Monoclinic Ta2N2PF from first principles

This crystal was built from Ta2N2PCl (Pc; itself made from TaNO by substitution) by replacing Cl by Br, then replacing Br by F.

Method
Structure relaxed by PBE+D3(BJ) in the program VASP.

Computing times, on virtual CPUs of a shared server
Method | k-points | One run
PBE+D3(BJ) (VASP) | 4×7×7 | 2.7 min on 2 CPUs
r2SCAN+rVV10 (VASP) | 4×7×7 | 3.5 min on 6 CPUs
One run is the wall time to compute the 12-atom cell from scratch, at fixed geometry with those k-points, plus any analysis of its bands, orbitals and charges, which differs between methods.

An atom moved by 1.0 Å as the cell relaxed, so its bonds may not be those that it was built with. The cell's proportions changed by 53% as it relaxed. The density of states is a broadened average over interpolated bands, and can be 20% or more from the value at the Fermi level itself. The formation energy's elemental references include orthorhombic P.

Structure
The crystal is monoclinic (Pc). Its primitive cell in extended XYZ format, in Å:
12
Lattice="1.1522 -5.9176 0 0 0 5.1719 -5.2395 -0.0062 0" pbc="T T T"
N -4.645 -2.458 2.586
N -2.028 -3.275 5.166
N 0.592 -3.272 0.006
N -2.025 -2.454 2.586
P 0.49 -5.587 2.679
P -2.13 -5.59 2.493
F -2.006 -0.721 0.021
F -4.626 -0.724 5.15
Ta -3.342 -1.98 1.107
Ta -3.35 -3.754 3.65
Ta -0.731 -3.751 1.522
Ta -0.722 -1.977 4.064

Properties
Property | PBE+D3(BJ)
Formation energy (eV/atom) | −1.219
Volume per atom (Å³) | 13.37
Density of states within 0.4 eV of E_F (states/eV per atom) | 0.29

It has no band gap in PBE+D3(BJ), and the states at the Fermi level are mainly Ta d.